Relaxed structures: Ga2Al3N5

In Ga2Al3N5, a fraction x of the Ga atoms was replaced by B. Every composition used one cell of 10 atoms with 2 of these sites, and the atoms and the lattice relaxed.

Ga2Al3N5 (Imm2), relaxed in r2SCAN (VASP):
{"group": "Imm2", "cell": {"a": 3.129, "b": 15.642, "c": 4.416}, "sites": [["Al", "2b", 0, 0.5, 0.9996], ["Al", "4d", 0, 0.2995, 0.0001], ["Ga", "4d", 0, 0.1009, 0.0001], ["N", "2a", 0, 0, 0.2602], ["N", "4d", 0, 0.2031, 0.2579], ["N", "4d", 0, 0.3999, 0.237]]}

Ga2Al3N5 (Imm2), relaxed in PBEsol (VASP):
{"group": "Imm2", "cell": {"a": 3.132, "b": 15.655, "c": 4.416}, "sites": [["Al", "2b", 0, 0.5, 0.0004], ["Al", "4d", 0, 0.2995, 0], ["Ga", "4d", 0, 0.1008, 0], ["N", "2a", 0, 0, 0.741], ["N", "4d", 0, 0.2026, 0.743], ["N", "4d", 0, 0.3999, 0.7613]]}

Ga2Al3N5 (Imm2), relaxed in MS-B86bl (VASP):
{"group": "Imm2", "cell": {"a": 3.145, "b": 15.714, "c": 4.433}, "sites": [["Al", "2b", 0, 0.5, 0.0004], ["Al", "4d", 0, 0.2995, 0], ["Ga", "4d", 0, 0.1007, 0.0001], ["N", "2a", 0, 0, 0.7404], ["N", "4d", 0, 0.2028, 0.7427], ["N", "4d", 0, 0.4, 0.7617]]}

GaBAl3N5 (Cm), unstable to distortion according to a learned potential, relaxed in PBEsol (VASP):
{"group": "Cm", "cell": {"a": 15.689, "b": 3.008, "c": 4.253, "beta": 105.66}, "sites": [["Al", "2a", 0.2058, 0.5, 0.7125], ["Al", "2a", 0.3074, 0, 0.3054], ["Al", "2a", 0.4925, 0, 0.4884], ["B", "2a", 0.3992, 0.5, 0.8756], ["Ga", "2a", 0.0948, 0, 0.0979], ["N", "2a", 0.0999, 0.5, 0.3799], ["N", "2a", 0.2031, 0, 0.9663], ["N", "2a", 0.3128, 0.5, 0.5806], ["N", "2a", 0.4, 0, 0.0956], ["N", "2a", 0.4843, 0.5, 0.7477]]}

GaBAl3N5 (Cm), unstable to distortion according to a learned potential, relaxed in MS-B86bl (VASP):
{"group": "Cm", "cell": {"a": 15.753, "b": 3.025, "c": 4.27, "beta": 105.66}, "sites": [["Al", "2a", 0.2057, 0.5, 0.7132], ["Al", "2a", 0.3074, 0, 0.3057], ["Al", "2a", 0.4927, 0, 0.4885], ["B", "2a", 0.3992, 0.5, 0.8747], ["Ga", "2a", 0.0948, 0, 0.0982], ["N", "2a", 0.0999, 0.5, 0.3797], ["N", "2a", 0.2032, 0, 0.9661], ["N", "2a", 0.3125, 0.5, 0.5796], ["N", "2a", 0.4001, 0, 0.0975], ["N", "2a", 0.4845, 0.5, 0.7467]]}

B2Al3N5 (Imm2), relaxed in r2SCAN (VASP):
{"group": "Imm2", "cell": {"a": 2.868, "b": 14.277, "c": 4.153}, "sites": [["Al", "2a", 0, 0, 0.9999], ["Al", "4d", 0, 0.1983, 0.9993], ["B", "4d", 0, 0.4044, 0.0078], ["N", "2b", 0, 0.5, 0.2109], ["N", "4d", 0, 0.0997, 0.2902], ["N", "4d", 0, 0.3129, 0.2223]]}

B2Al3N5 (Imm2), relaxed in PBEsol (VASP):
{"group": "Imm2", "cell": {"a": 2.861, "b": 14.277, "c": 4.166}, "sites": [["Al", "2a", 0, 0, 0.999], ["Al", "4d", 0, 0.1985, 0.0005], ["B", "4d", 0, 0.4047, 0.007], ["N", "2b", 0, 0.5, 0.208], ["N", "4d", 0, 0.0996, 0.2927], ["N", "4d", 0, 0.3137, 0.2212]]}

B2Al3N5 (Imm2), relaxed in MS-B86bl (VASP):
{"group": "Imm2", "cell": {"a": 2.88, "b": 14.347, "c": 4.18}, "sites": [["Al", "2b", 0, 0.5, 0.9996], ["Al", "4d", 0, 0.3016, 0.9996], ["B", "4d", 0, 0.0954, 0.0076], ["N", "2a", 0, 0, 0.2099], ["N", "4d", 0, 0.1867, 0.2219], ["N", "4d", 0, 0.4003, 0.2912]]}
